Crystal record: SbGa3P3As (R3m)

SbGa3P3As was built from InGa3P3As (R3m; itself made from GaP by substitution) by replacing In by Sb.

How was it computed?
r2SCAN: meta-GGA DFT (our DFT code), gave the structure
HSE06: hybrid DFT (our DFT code), relaxed for itself
PBEsol: plane-wave DFT (our DFT code), relaxed for itself
PET-OMat-S: machine-learned potential, relaxed for itself

Computing times, on virtual CPUs of a shared AMD EPYC server
Method | k-points | One run
r2SCAN (our DFT code) | 11×11×11 | 3.6 min on 1 CPU
PBEsol (our DFT code) | 11×11×11 | 2.6 min on 1 CPU
OFR2 (VASP) | 11×11×11 | not given
r2SCAN+SOC (our DFT code) | 11×11×11 | 2.6 min on 4 CPUs
HSE06 (our DFT code) | 10×10×10 | 1.7 min on 16 CPUs
HISS (our DFT code) | 10×10×10 | 94 s on 16 CPUs
PET-OMat-S | n/a | under 1 s on 1 CPU
One run is the wall time to compute the 8-atom cell from scratch, at fixed geometry with those k-points, plus any analysis of its bands, orbitals and charges, which differs between methods.

A machine-learned potential finds that this structure, once disturbed, distorts and gains at least 58 meV per atom. The formation energy's elemental references include orthorhombic P. HSE06 tends to make a metal's bands too wide and its moments too large, so a GGA is often nearer to measurement. The density of states is a broadened average over interpolated bands, and can be 20% or more from the value at the Fermi level itself.

What does the calculation predict?
Method | Formation energy (eV/atom) | Volume per atom (Å³) | Density of states at E_F (states/eV per atom) | Highest phonon at Γ (cm⁻¹)
r2SCAN | −0.215 | 23.11 | 0.32 | 367
HSE06 | −0.198 | 23.25 | 0.23 | n/a
PBEsol | −0.133 | 22.68 | 0.34 | 362
PET-OMat-S | −0.166 | 23.77 | n/a | 346

It has no band gap in r2SCAN. It has none in HSE06 or HISS either.

What is known of its stability?
At 0 K, r2SCAN finds a vibration that is very soft or unstable.

Where are the atoms?
{"space_group": "R3m (No. 160, hexagonal axes)", "abc_angstrom": [3.874, 3.874, 42.666], "angles": [90, 90, 120], "sites": [["P", "3a", 0, 0, 0.8258], ["P", "3a", 0, 0, 0.5661], ["P", "3a", 0, 0, 0.3067], ["Ga", "3a", 0, 0, 0.9903], ["Ga", "3a", 0, 0, 0.5094], ["Ga", "3a", 0, 0, 0.2499], ["As", "3a", 0, 0, 0.0497], ["Sb", "3a", 0, 0, 0.752]]}